Relaxed structures from a DFT study of Au on Si's site in Si2ON2 (Cmc21)

They can include metastable forms and reference structures, such as a clean host or a free molecule. Learned potentials proposed many of the starting structures, and made any amorphous part.

A periodic cell (AuN32O16Si31, charge -1), relaxed in r2SCAN:
80
Lattice="8.8846 -5.5009 0 -8.8846 -5.5009 0 0 -5.5009 -9.712" pbc="T T T"
Si -3.002 -12.846 -9.681
Si -1.558 -10.147 -9.678
Si -2.844 -7.377 -9.691
O 4.478 -12.479 -9.583
O -4.569 -12.46 -9.496
Si 7.2 -10.065 -9.536
O 0.031 -9.875 -9.453
N 2.709 -14.409 -8.999
N 1.93 -11.749 -9.005
N 2.6 -9.05 -9.009
N 1.629 -6.514 -9.014
N -2.006 -11.645 -8.927
N 6.906 -11.638 -8.892
N -2.475 -8.89 -8.927
N 6.105 -8.88 -8.923
O -0.34 -15.031 -8.783
Si -5.978 -9.129 -7.357
Si 1.575 -11.896 -7.33
Si -1.573 -11.807 -7.268
Si -2.855 -9.055 -7.251
Si 2.836 -9.115 -7.309
Si 1.485 -6.376 -7.343
Si 5.928 -9.022 -7.217
Si -1.609 -6.273 -7.227
O -0.008 -12.171 -7.065
O -4.406 -9.428 -6.982
O 4.385 -9.369 -6.891
O -0.065 -6.592 -6.878
N 2.503 -13.129 -6.567
N -6.902 -10.381 -6.607
N 1.93 -10.377 -6.578
N 2.433 -7.61 -6.572
N -2.508 -13.018 -6.491
N -1.898 -10.283 -6.501
N 6.849 -10.276 -6.481
N -2.514 -7.544 -6.492
Si 1.621 -10.233 -4.892
Si -5.991 -7.51 -4.912
Si 2.874 -7.462 -4.92
Si 1.595 -4.736 -4.936
Si -1.524 -10.131 -4.828
Si -2.852 -7.396 -4.819
Si 6.031 -7.357 -4.814
Si -1.561 -4.629 -4.846
O 0.031 -4.365 -4.672
O 0.06 -9.87 -4.595
O -4.437 -7.152 -4.592
O 4.438 -7.086 -4.633
N 1.951 -11.777 -4.197
N -6.336 -9.027 -4.157
N 2.586 -8.992 -4.178
N 1.921 -6.246 -4.155
N 6.492 -8.845 -4.068
N -1.975 -6.121 -4.064
N -1.967 -11.6 -4.033
N -2.4 -8.874 -4.043
Si 2.987 -9.099 -2.501
Si -7.22 -6.416 -2.515
Si 1.571 -6.395 -2.478
Si 2.91 -3.675 -2.478
Si -2.822 -9.049 -2.378
Si -1.58 -6.304 -2.399
Si 7.385 -6.252 -2.371
Si -2.752 -3.503 -2.404
O 0.069 -12.117 -2.257
O -4.387 -9.474 -2.223
O 4.565 -9.29 -2.215
O -0.012 -6.694 -2.206
N 2.223 -10.463 -1.876
N -6.382 -7.689 -1.733
N 2.513 -7.619 -1.739
N 1.962 -4.894 -1.714
N -1.843 -10.238 -1.564
N -2.549 -7.513 -1.631
N 6.506 -7.516 -1.624
N -1.886 -4.781 -1.647
Au 1.147 -10.11 -0.265
Si 2.92 -7.447 -0.054
Si 1.599 -4.737 -0.033
Si 2.783 -1.984 -0.041

A periodic cell (AuN32O16Si31, charge -1, atomic moments summing to 1.6 μB), relaxed in r2SCAN:
80
Lattice="8.8846 -5.5009 0 -8.8846 -5.5009 0 0 -5.5009 -9.712" pbc="T T T"
Si -2.995 -12.849 -9.696
Si -1.55 -10.156 -9.686
Si -2.837 -7.384 -9.695
Si 7.156 -10.048 -9.56
O 4.478 -12.519 -9.549
O -4.549 -12.417 -9.533
O 0.036 -9.879 -9.454
N 1.948 -11.742 -9.003
N 2.574 -8.998 -9.004
N -6.145 -8.942 -8.985
N 1.731 -6.411 -8.985
N -1.989 -11.658 -8.937
N 6.906 -11.632 -8.908
N -2.459 -8.895 -8.932
N 6.027 -8.891 -8.943
O -0.421 -14.945 -8.821
Si 1.582 -11.884 -7.327
Si -1.562 -11.816 -7.276
Si -5.958 -9.128 -7.328
Si -2.835 -9.058 -7.256
Si 2.828 -9.091 -7.304
Si 1.509 -6.342 -7.32
Si 5.911 -9.023 -7.231
Si -1.607 -6.266 -7.243
O 0.003 -12.179 -7.066
O -4.387 -9.428 -6.975
O 4.371 -9.363 -6.879
O -0.054 -6.578 -6.92
N 2.525 -13.115 -6.576
N -6.9 -10.357 -6.577
N 1.919 -10.358 -6.584
N 2.436 -7.589 -6.562
N -2.506 -13.023 -6.504
N -1.885 -10.29 -6.511
N 6.843 -10.275 -6.493
N -2.501 -7.543 -6.501
Si 1.615 -10.217 -4.893
Si -5.994 -7.492 -4.913
Si 2.881 -7.445 -4.913
Si 1.59 -4.72 -4.912
Si -1.57 -4.629 -4.854
Si -1.523 -10.132 -4.835
Si -2.853 -7.395 -4.829
Si 6.033 -7.358 -4.826
O 0.021 -4.362 -4.668
O 0.056 -9.846 -4.594
O -4.437 -7.136 -4.599
O 4.445 -7.066 -4.638
N 1.928 -11.774 -4.218
N 2.592 -8.977 -4.191
N -6.347 -9.005 -4.15
N -2.417 -8.881 -4.06
N 6.476 -8.85 -4.077
N 1.93 -6.231 -4.141
N -1.97 -6.125 -4.073
N -1.957 -11.607 -4.047
Si 2.972 -9.107 -2.512
Si -7.244 -6.392 -2.528
Si 1.578 -6.385 -2.465
Si 2.899 -3.647 -2.473
Si -2.834 -9.047 -2.394
Si -1.573 -6.304 -2.407
Si 7.37 -6.256 -2.378
Si -2.768 -3.511 -2.411
O 0.051 -12.13 -2.248
O -4.401 -9.448 -2.223
O 4.551 -9.308 -2.216
O -0.005 -6.682 -2.204
N 2.172 -10.439 -1.921
N -6.393 -7.66 -1.734
N 2.516 -7.62 -1.73
N 1.967 -4.879 -1.708
N -1.889 -4.782 -1.653
N -1.882 -10.248 -1.583
N -2.535 -7.518 -1.643
N 6.482 -7.521 -1.634
Au 1.129 -10.048 -0.246
Si 2.922 -7.457 -0.052
Si 2.81 -1.941 -0.054
Si 1.607 -4.723 -0.029

A periodic cell (AuN32O16Si31, charge +1), relaxed in r2SCAN:
80
Lattice="8.8846 -5.5009 0 -8.8846 -5.5009 0 0 -5.5009 -9.712" pbc="T T T"
Si -2.954 -12.83 -9.698
Si -1.552 -10.144 -9.69
Si -2.843 -7.396 -9.696
Si 7.159 -10.062 -9.58
O 4.446 -12.613 -9.526
O -4.527 -12.447 -9.505
O 0.034 -9.862 -9.467
N 1.939 -11.734 -8.989
N -6.226 -8.957 -8.969
N 2.532 -8.976 -8.992
N 1.745 -6.417 -9.038
O -0.32 -14.963 -8.899
N -1.979 -11.639 -8.931
N 6.884 -11.62 -8.914
N -2.446 -8.884 -8.926
N 6.131 -8.863 -8.93
Si 1.567 -11.881 -7.308
Si -1.572 -11.804 -7.266
Si -5.985 -9.139 -7.282
Si -2.839 -9.055 -7.259
Si 2.841 -9.109 -7.29
Si 1.504 -6.373 -7.295
Si 5.941 -9.015 -7.22
Si -1.628 -6.277 -7.245
O -0.007 -12.18 -7.059
O -4.408 -9.437 -7.046
O -0.062 -6.629 -7.004
O 4.393 -9.39 -6.937
N 2.512 -13.121 -6.564
N -6.928 -10.379 -6.58
N 1.923 -10.363 -6.57
N 2.452 -7.599 -6.561
N -2.517 -13.013 -6.495
N -1.899 -10.282 -6.501
N 6.889 -10.266 -6.503
N -2.527 -7.537 -6.502
Si 1.597 -10.226 -4.887
Si -5.981 -7.501 -4.901
Si 2.884 -7.456 -4.895
Si 1.58 -4.733 -4.895
Si -1.531 -10.127 -4.828
Si -2.857 -7.387 -4.824
Si 6.03 -7.355 -4.815
Si -1.564 -4.622 -4.845
O 0.05 -9.85 -4.578
O -4.44 -7.123 -4.582
O 4.438 -7.075 -4.613
O 0.026 -4.35 -4.649
N 1.924 -11.782 -4.196
N -6.32 -9.03 -4.157
N 2.582 -8.999 -4.171
N -2.422 -8.874 -4.059
N 6.462 -8.853 -4.074
N 1.912 -6.253 -4.135
N -1.965 -6.12 -4.08
N -1.947 -11.608 -4.04
Si 2.983 -9.124 -2.508
Si -7.245 -6.461 -2.527
Si 1.542 -6.404 -2.466
Si 2.935 -3.702 -2.485
Si -2.82 -9.038 -2.397
Si -1.589 -6.291 -2.411
Si 7.372 -6.256 -2.379
Si -2.771 -3.505 -2.409
O 0.061 -12.115 -2.182
O -4.374 -9.487 -2.196
O 4.543 -9.292 -2.176
O -0.027 -6.687 -2.184
N 2.224 -10.508 -1.866
N -6.371 -7.706 -1.748
N 2.43 -7.685 -1.701
N 1.988 -4.915 -1.705
N -1.897 -4.773 -1.653
N -1.828 -10.227 -1.588
N -2.545 -7.509 -1.647
N 6.468 -7.506 -1.635
Au 1.235 -10.139 -0.189
Si 2.88 -7.447 -0.052
Si 2.871 -1.986 -0.095
Si 1.583 -4.728 -0.04

A periodic cell (AuN32O16Si31, charge +1, atomic moments summing to 1.6 μB), relaxed in r2SCAN:
80
Lattice="8.8846 -5.5009 0 -8.8846 -5.5009 0 0 -5.5009 -9.712" pbc="T T T"
Si -2.962 -12.84 -9.694
Si -1.555 -10.153 -9.686
Si -2.838 -7.402 -9.697
O 4.469 -12.546 -9.559
Si 7.142 -10.09 -9.587
O -4.537 -12.457 -9.499
O 0.027 -9.856 -9.455
N 2.662 -14.406 -8.979
N 1.931 -11.732 -8.999
N 2.56 -9.011 -8.995
N 1.697 -6.48 -9
O -0.321 -15.016 -8.944
N -1.981 -11.651 -8.93
N 6.902 -11.643 -8.91
N -2.469 -8.901 -8.933
N 6.139 -8.875 -8.925
Si 1.567 -11.887 -7.321
Si -1.569 -11.812 -7.265
Si -5.975 -9.138 -7.298
Si -2.845 -9.066 -7.26
Si 2.846 -9.12 -7.294
Si 1.493 -6.389 -7.281
Si 5.94 -9.025 -7.216
Si -1.624 -6.289 -7.238
O -0.005 -12.192 -7.06
O -4.408 -9.454 -7.027
O 4.395 -9.398 -6.922
O -0.067 -6.635 -6.94
N 2.517 -13.12 -6.571
N -6.93 -10.376 -6.593
N 1.921 -10.369 -6.573
N 2.456 -7.61 -6.559
N -2.517 -13.02 -6.495
N -1.892 -10.287 -6.504
N 6.889 -10.275 -6.506
N -2.533 -7.547 -6.505
Si 1.599 -10.217 -4.895
Si -5.979 -7.494 -4.907
Si 2.885 -7.446 -4.902
Si 1.577 -4.722 -4.91
Si -1.565 -4.634 -4.851
Si -1.531 -10.133 -4.831
Si -2.856 -7.397 -4.828
Si 6.031 -7.365 -4.817
O 0.022 -4.35 -4.652
O 0.052 -9.856 -4.57
O -4.438 -7.127 -4.583
O 4.441 -7.082 -4.606
N 1.945 -11.763 -4.184
N -6.341 -9.011 -4.157
N 2.577 -8.987 -4.168
N -2.426 -8.884 -4.06
N 6.459 -8.866 -4.077
N 1.918 -6.238 -4.146
N -1.963 -6.131 -4.08
N -1.943 -11.619 -4.045
Si 3.008 -9.066 -2.52
Si -7.248 -6.444 -2.526
Si 1.546 -6.382 -2.477
Si 2.913 -3.679 -2.485
Si -2.84 -9.039 -2.4
Si -1.582 -6.306 -2.412
Si 7.355 -6.25 -2.381
Si -2.753 -3.52 -2.411
O 0.065 -12.023 -2.167
O -4.398 -9.465 -2.205
O 4.553 -9.312 -2.174
O -0.018 -6.7 -2.193
N 2.248 -10.469 -1.837
N -6.382 -7.675 -1.732
N 2.474 -7.636 -1.722
N 1.962 -4.889 -1.71
N -1.889 -4.788 -1.653
N -1.88 -10.242 -1.589
N -2.548 -7.515 -1.645
N 6.493 -7.526 -1.636
Au 1.262 -10.123 -0.184
Si 2.908 -7.408 -0.063
Si 2.849 -2.001 -0.057
Si 1.578 -4.724 -0.037

A periodic cell (AuN32O16Si31, charge +3), relaxed in r2SCAN:
80
Lattice="8.8846 -5.5009 0 -8.8846 -5.5009 0 0 -5.5009 -9.712" pbc="T T T"
O -0.705 -14.589 -9.687
Si -1.565 -10.249 -9.658
Au 1.146 -14.755 -9.583
O -4.53 -12.478 -9.563
O 4.643 -12.331 -9.565
O 0.006 -9.929 -9.373
N -6.922 -11.794 -9.167
N 1.948 -11.789 -9.002
N 7.068 -11.657 -8.997
N 2.538 -9.074 -8.962
N -5.876 -8.821 -8.966
N -2.001 -11.748 -8.917
N -2.472 -8.953 -8.945
N 5.918 -8.983 -8.925
Si 1.524 -11.875 -7.293
Si 2.817 -9.162 -7.257
Si -5.809 -8.978 -7.266
Si -1.523 -6.281 -7.318
Si 1.637 -6.231 -7.325
Si -1.61 -11.893 -7.249
Si -2.751 -9.071 -7.25
Si 5.859 -9.111 -7.215
O 0.089 -6.554 -7.174
O -0.034 -12.303 -7.073
O 4.332 -9.5 -6.802
O -4.302 -9.338 -6.839
N 2.567 -7.513 -6.669
N 6.923 -10.304 -6.555
N -6.824 -10.248 -6.644
N 2.537 -13.014 -6.502
N -1.861 -10.35 -6.524
N 1.801 -10.332 -6.514
N -2.357 -7.554 -6.534
N 6.236 -7.573 -6.478
Si 2.763 -7.394 -4.989
Si 1.604 -4.608 -4.967
Si -2.81 -7.408 -4.876
Si -1.522 -4.706 -4.89
Si -1.605 -10.196 -4.84
Si 1.509 -10.18 -4.809
Si 6.021 -7.502 -4.786
Si -5.94 -7.365 -4.838
O 0.043 -4.318 -4.758
O -4.378 -7.032 -4.627
O -0.044 -9.925 -4.48
N -6.384 -8.898 -4.161
N 2.423 -8.876 -4.176
O 4.345 -7.423 -4.246
N 1.954 -6.129 -4.195
N -2.04 -11.697 -4.088
N 6.5 -8.975 -4.079
N -2.531 -8.939 -4.125
N -1.855 -6.205 -4.101
N 2.016 -11.628 -3.971
Si 3.503 -8.485 -2.919
Si -2.966 -9.073 -2.475
Si 1.568 -6.362 -2.502
Si 2.8 -3.672 -2.513
Si -7.393 -6.52 -2.412
Si -1.522 -6.431 -2.423
Si 7.21 -6.301 -2.42
Si -2.67 -3.675 -2.408
O -4.31 -3.961 -2.277
O -0.052 -11.887 -2.159
O -4.533 -9.391 -2.205
O 0.053 -6.845 -2.217
N 2.725 -7.481 -1.783
N -2.222 -10.388 -1.678
N -6.497 -7.714 -1.685
N 6.515 -7.663 -1.662
N -2.552 -7.598 -1.674
N 1.853 -4.86 -1.722
N -1.829 -4.918 -1.635
N -7.198 -5.514 -0.396
Si 3.13 -7.317 -0.065
Si 2.954 -2.184 -0.096
Si -2.951 -7.43 0.001
Si 1.536 -4.774 -0.028
Si 6.933 -4.615 -0.021
Si -2.733 -1.932 0

A periodic cell (AuN32O16Si31, charge +3, atomic moments summing to 1.6 μB), relaxed in r2SCAN:
80
Lattice="8.8846 -5.5009 0 -8.8846 -5.5009 0 0 -5.5009 -9.712" pbc="T T T"
Si -1.552 -10.247 -9.667
Au 1.16 -14.663 -9.646
O -4.464 -12.519 -9.5
O 4.661 -12.321 -9.529
O 0.008 -9.891 -9.374
N -6.957 -11.823 -9.15
N 1.969 -11.736 -8.972
N 7.109 -11.681 -9.005
N -2.486 -8.97 -8.952
N -1.943 -11.76 -8.932
N 2.554 -9.045 -8.945
N 6.09 -8.989 -8.921
N -5.931 -8.767 -8.934
Si -1.59 -11.895 -7.252
Si 1.543 -11.85 -7.267
Si -2.77 -9.084 -7.256
Si -1.523 -6.299 -7.309
Si 1.61 -6.237 -7.339
Si 2.826 -9.141 -7.243
Si 5.895 -9.121 -7.222
Si -5.832 -8.976 -7.23
O -0.014 -12.294 -7.062
O 0.072 -6.572 -7.098
O -4.319 -9.37 -6.855
O 4.357 -9.484 -6.846
N 2.562 -7.5 -6.653
N 6.927 -10.321 -6.55
N -6.854 -10.246 -6.639
N 2.543 -12.999 -6.471
N -1.862 -10.352 -6.535
N 1.823 -10.316 -6.478
N -2.393 -7.561 -6.546
N 6.254 -7.581 -6.491
Si 2.737 -7.375 -4.977
Si 1.593 -4.59 -4.956
Si -1.61 -10.207 -4.851
Si -2.822 -7.412 -4.882
Si -1.523 -4.714 -4.887
Si 1.51 -10.173 -4.769
Si 5.998 -7.518 -4.804
Si -5.955 -7.337 -4.792
O 0.031 -4.3 -4.743
O -4.38 -7.034 -4.6
O -0.056 -9.942 -4.471
O 4.333 -7.425 -4.247
N 1.953 -6.103 -4.178
N -2.066 -11.71 -4.114
N 6.471 -8.992 -4.086
N -6.398 -8.88 -4.142
N -2.537 -8.949 -4.139
N 2.388 -8.842 -4.143
N -1.846 -6.22 -4.109
N 2.028 -11.595 -3.904
Si 3.492 -8.464 -2.905
Si -2.981 -9.076 -2.498
Si 7.203 -6.361 -2.462
Si 1.577 -6.327 -2.485
Si 2.798 -3.643 -2.492
Si -1.512 -6.438 -2.432
Si -2.702 -3.698 -2.414
O 4.543 -9.473 -2.275
Si -7.386 -6.473 -2.311
O -0.08 -11.996 -2.226
O -4.532 -9.418 -2.209
O 0.064 -6.826 -2.205
N 2.752 -7.429 -1.766
N -2.266 -10.441 -1.71
N -6.434 -7.681 -1.659
N 6.474 -7.68 -1.671
N -2.545 -7.613 -1.69
N 1.846 -4.825 -1.704
N -1.842 -4.929 -1.641
O -0.638 -9.21 -0.459
N -7.419 -5.619 -0.399
Si 6.985 -4.662 -0.062
Si 2.982 -2.137 -0.055
Si -2.897 -7.441 -0.006
Si 3.135 -7.259 -0.045
Si 1.545 -4.729 -0.01
Si -2.729 -1.946 0

A periodic cell (AuN32O16Si31, charge -3), relaxed in r2SCAN:
80
Lattice="8.8846 -5.5009 0 -8.8846 -5.5009 0 0 -5.5009 -9.712" pbc="T T T"
Si -1.574 -10.183 -9.707
O 4.512 -12.418 -9.562
Si 7.412 -10.11 -9.578
O -4.488 -12.505 -9.54
O 0.01 -9.876 -9.472
N -1.957 -11.703 -8.965
N 1.962 -11.703 -8.992
N 7.001 -11.713 -8.952
N 2.575 -8.992 -9.004
N 6.174 -8.956 -9.007
N -6.105 -8.893 -8.985
N -2.509 -8.937 -8.962
N 1.816 -6.349 -8.95
O -0.439 -15.188 -8.302
Si -5.946 -9.089 -7.361
Si -1.544 -11.845 -7.301
Si 1.613 -11.85 -7.319
Si -2.84 -9.071 -7.273
Si 2.852 -9.055 -7.31
Si 5.982 -9.081 -7.301
Si -1.516 -6.278 -7.285
Si 1.558 -6.305 -7.347
O 0.028 -12.138 -7.065
O 4.413 -9.333 -6.972
O -4.382 -9.396 -6.918
O 0.009 -6.604 -6.857
N 2.521 -13.081 -6.551
N -6.859 -10.323 -6.555
N 1.96 -10.329 -6.562
N -2.453 -13.083 -6.533
N 6.779 -10.365 -6.474
N -1.904 -10.329 -6.541
N -2.436 -7.574 -6.528
N 2.469 -7.568 -6.541
Si -1.535 -10.178 -4.863
Si 1.624 -10.178 -4.872
Si -6.003 -7.446 -4.892
Si -2.837 -7.435 -4.866
Si 2.886 -7.412 -4.905
Si 6.039 -7.419 -4.865
Si -1.59 -4.684 -4.868
Si 1.591 -4.679 -4.919
O 4.467 -7.069 -4.661
O -0.002 -4.37 -4.687
O 0.039 -9.855 -4.644
O -4.419 -7.143 -4.631
N 1.973 -11.706 -4.157
N 2.563 -8.92 -4.165
N -1.943 -11.672 -4.101
N -6.403 -8.938 -4.121
N -2.447 -8.937 -4.093
N 6.416 -8.921 -4.092
N -1.944 -6.184 -4.082
N 1.966 -6.174 -4.126
Si 2.868 -9.068 -2.46
Si -7.316 -6.297 -2.461
Si 1.616 -6.324 -2.451
Si -2.846 -9.105 -2.41
Si -1.556 -6.343 -2.42
Si 7.324 -6.314 -2.41
Si -2.859 -3.578 -2.425
Si 2.86 -3.55 -2.448
O -0.001 -12.224 -2.292
O -4.443 -9.38 -2.244
O 4.457 -9.415 -2.221
O 0.028 -6.639 -2.212
N 1.839 -10.249 -1.916
N -6.393 -7.555 -1.707
N -2.485 -7.576 -1.674
N 6.423 -7.588 -1.674
N 2.582 -7.525 -1.723
N -1.936 -4.83 -1.67
N 1.942 -4.804 -1.699
N -1.974 -10.345 -1.628
Au 0.79 -9.782 -0.204
Si -2.943 -7.428 -0.013
Si 2.958 -7.437 -0.015
Si 1.604 -4.691 -0.014
Si -2.837 -1.89 -0.003
Si 2.802 -1.887 -0.001

A periodic cell (AuN32O16Si31, charge -2, atomic moments summing to 0.8 μB), relaxed in r2SCAN:
80
Lattice="8.8846 -5.5009 0 -8.8846 -5.5009 0 0 -5.5009 -9.712" pbc="T T T"
Si -3.008 -12.873 -9.693
Si -1.566 -10.162 -9.682
Si -2.843 -7.376 -9.697
O 4.498 -12.419 -9.6
Si 7.221 -10.069 -9.551
O -4.561 -12.45 -9.521
O 0.024 -9.892 -9.45
N 1.944 -11.753 -9
N 2.585 -9.028 -9.006
N -6.056 -8.925 -8.983
N 6.044 -8.916 -8.955
N 1.689 -6.444 -8.986
N -2.001 -11.67 -8.937
N 6.939 -11.657 -8.906
N -2.488 -8.903 -8.931
O -0.427 -14.971 -8.692
Si -5.933 -9.12 -7.359
Si 1.589 -11.896 -7.326
Si -1.56 -11.827 -7.28
Si 2.825 -9.097 -7.307
Si 1.514 -6.339 -7.344
Si -2.843 -9.064 -7.247
Si 5.916 -9.04 -7.245
Si -1.586 -6.272 -7.24
O 0.003 -12.178 -7.064
O -4.376 -9.432 -6.897
O 4.373 -9.361 -6.887
O -0.042 -6.563 -6.871
N 2.517 -13.122 -6.563
N -6.877 -10.358 -6.584
N 1.924 -10.367 -6.578
N 2.431 -7.596 -6.562
N -2.501 -13.039 -6.509
N -1.878 -10.299 -6.516
N 6.824 -10.295 -6.484
N -2.484 -7.551 -6.498
Si 1.624 -10.226 -4.885
Si -5.996 -7.501 -4.91
Si 2.872 -7.452 -4.916
Si 1.597 -4.723 -4.929
Si -1.572 -4.642 -4.855
Si -1.523 -10.146 -4.837
Si -2.848 -7.407 -4.83
Si 6.027 -7.375 -4.833
O 0.021 -4.371 -4.681
O 0.056 -9.869 -4.597
O -4.432 -7.155 -4.6
O 4.442 -7.08 -4.646
N 1.948 -11.774 -4.206
N 2.584 -8.976 -4.183
N -1.974 -11.617 -4.055
N -6.358 -9.006 -4.14
N -2.41 -8.892 -4.057
N 6.47 -8.864 -4.076
N 1.931 -6.231 -4.141
N -1.969 -6.136 -4.067
Si 2.945 -9.106 -2.491
Si -7.26 -6.388 -2.517
Si 1.59 -6.385 -2.461
Si 2.887 -3.641 -2.463
Si -2.836 -9.065 -2.39
Si -1.572 -6.317 -2.402
Si 7.365 -6.276 -2.386
Si -2.787 -3.528 -2.41
O 0.035 -12.192 -2.31
O -4.409 -9.448 -2.232
O 4.533 -9.343 -2.227
O 0 -6.684 -2.206
N 2.093 -10.412 -1.926
N -6.397 -7.653 -1.727
N 2.541 -7.6 -1.73
N 1.955 -4.875 -1.704
N -1.901 -4.796 -1.65
N -1.89 -10.27 -1.584
N -2.533 -7.533 -1.641
N 6.478 -7.541 -1.638
Au 1.003 -10.04 -0.289
Si 2.953 -7.471 -0.029
Si 1.604 -4.737 -0.02
Si 2.772 -1.943 -0.032

A periodic cell (AuN32O16Si31, atomic moments summing to 0.8 μB), relaxed in r2SCAN:
80
Lattice="8.8846 -5.5009 0 -8.8846 -5.5009 0 0 -5.5009 -9.712" pbc="T T T"
Si -2.977 -12.84 -9.687
Si -1.555 -10.148 -9.684
Si -2.852 -7.393 -9.691
Si 7.171 -10.071 -9.551
O 4.453 -12.556 -9.543
O -4.547 -12.449 -9.499
O 0.03 -9.865 -9.458
N 2.657 -14.439 -9.001
N 1.928 -11.741 -9.007
N 2.558 -9.004 -9.006
N 1.689 -6.45 -9.02
N -1.991 -11.645 -8.929
N 6.882 -11.636 -8.9
N -2.465 -8.894 -8.928
N 6.117 -8.873 -8.923
O -0.336 -15.037 -8.824
Si 1.567 -11.885 -7.328
Si -1.574 -11.807 -7.266
Si -5.992 -9.137 -7.33
Si -2.855 -9.06 -7.257
Si 2.834 -9.107 -7.307
Si 1.486 -6.37 -7.31
Si 5.93 -9.021 -7.216
Si -1.629 -6.279 -7.233
O -0.009 -12.176 -7.063
O -4.418 -9.435 -7.027
O 4.382 -9.375 -6.916
O -0.072 -6.619 -6.94
N 2.507 -13.123 -6.58
N -6.927 -10.374 -6.595
N 1.921 -10.366 -6.583
N 2.439 -7.6 -6.572
N -2.512 -13.019 -6.491
N -1.907 -10.287 -6.499
N 6.857 -10.277 -6.488
N -2.526 -7.548 -6.495
Si 1.607 -10.225 -4.898
Si -5.99 -7.502 -4.917
Si 2.879 -7.453 -4.913
Si 1.581 -4.729 -4.917
Si -1.53 -10.129 -4.828
Si -2.859 -7.395 -4.821
Si 6.031 -7.356 -4.813
Si -1.57 -4.629 -4.846
O 0.021 -4.359 -4.661
O 0.054 -9.856 -4.59
O -4.443 -7.138 -4.591
O 4.438 -7.076 -4.626
N 1.932 -11.777 -4.206
N -6.336 -9.022 -4.161
N 2.586 -8.992 -4.184
N 1.915 -6.245 -4.151
N 6.475 -8.849 -4.071
N -1.975 -6.123 -4.07
N -1.954 -11.605 -4.034
N -2.414 -8.876 -4.048
Si 2.992 -9.102 -2.516
Si -7.231 -6.426 -2.529
Si 1.556 -6.393 -2.478
Si 2.918 -3.68 -2.485
Si -2.824 -9.044 -2.385
Si -1.584 -6.299 -2.405
Si 7.375 -6.253 -2.371
Si -2.759 -3.505 -2.406
O 0.067 -12.1 -2.207
O -4.386 -9.477 -2.211
O 4.557 -9.294 -2.197
O -0.019 -6.692 -2.199
N 2.22 -10.468 -1.886
N -6.376 -7.686 -1.744
N 2.482 -7.639 -1.734
N 1.967 -4.895 -1.716
N -1.841 -10.234 -1.57
N -2.547 -7.512 -1.637
N 6.485 -7.512 -1.626
N -1.89 -4.779 -1.649
Au 1.187 -10.127 -0.239
Si 2.893 -7.445 -0.067
Si 2.83 -1.979 -0.071
Si 1.588 -4.728 -0.042

A periodic cell (AuN32O16Si31, charge +2, atomic moments summing to 0.8 μB), relaxed in r2SCAN:
80
Lattice="8.8846 -5.5009 0 -8.8846 -5.5009 0 0 -5.5009 -9.712" pbc="T T T"
Si -2.953 -12.827 -9.699
Si -1.554 -10.149 -9.687
Si -2.832 -7.4 -9.698
Si 7.137 -10.073 -9.593
O 4.456 -12.61 -9.548
O -4.532 -12.462 -9.508
O 0.03 -9.876 -9.452
O -0.311 -14.991 -8.957
N 1.942 -11.744 -8.994
N -6.197 -8.971 -8.993
N 2.521 -8.987 -8.989
N 1.734 -6.45 -9.013
N -2.733 -14.357 -8.924
N -1.991 -11.637 -8.928
N 6.887 -11.624 -8.914
N -2.445 -8.887 -8.929
Si 1.562 -11.891 -7.313
Si -1.575 -11.804 -7.265
Si -5.98 -9.148 -7.288
Si -2.838 -9.056 -7.261
Si 2.841 -9.121 -7.285
Si 1.498 -6.392 -7.273
Si 5.943 -9.014 -7.217
Si -1.632 -6.281 -7.243
O -0.011 -12.189 -7.07
O -4.406 -9.444 -7.056
O 4.395 -9.399 -6.951
O -0.067 -6.633 -6.988
N 2.505 -13.132 -6.574
N -6.927 -10.386 -6.586
N 1.922 -10.374 -6.571
N 2.454 -7.613 -6.552
N -2.521 -13.011 -6.493
N -1.898 -10.28 -6.501
N 6.893 -10.265 -6.507
N -2.537 -7.536 -6.506
Si 1.588 -10.225 -4.895
Si -5.988 -7.502 -4.911
Si 2.891 -7.458 -4.892
Si 1.579 -4.735 -4.901
Si -1.562 -4.63 -4.85
Si -1.534 -10.119 -4.83
Si -2.868 -7.386 -4.829
Si 6.038 -7.356 -4.814
O 0.026 -4.366 -4.652
O 0.048 -9.844 -4.572
O -4.451 -7.121 -4.587
O 4.445 -7.096 -4.595
N 1.919 -11.78 -4.192
N -6.338 -9.023 -4.159
N 2.578 -9.005 -4.165
N -2.435 -8.873 -4.064
N 6.48 -8.852 -4.076
N 1.924 -6.251 -4.137
N -1.977 -6.12 -4.082
N -1.935 -11.609 -4.042
Si 3.017 -9.09 -2.519
Si -7.245 -6.454 -2.534
Si 1.534 -6.399 -2.473
Si 2.916 -3.698 -2.491
Si -2.844 -9.025 -2.405
Si -1.591 -6.297 -2.418
Si 7.356 -6.227 -2.377
Si -2.738 -3.507 -2.412
O -4.398 -9.463 -2.197
O 4.566 -9.276 -2.176
O -0.03 -6.699 -2.196
O 0.074 -11.961 -2.123
N 2.297 -10.51 -1.83
N -6.396 -7.696 -1.74
N 2.429 -7.681 -1.708
N 1.974 -4.91 -1.707
N -1.886 -4.778 -1.653
N -1.882 -10.221 -1.59
N -2.554 -7.503 -1.649
N 6.505 -7.511 -1.634
Au 1.259 -10.164 -0.176
Si 2.892 -7.443 -0.061
Si 2.868 -2 -0.081
Si 1.572 -4.739 -0.042
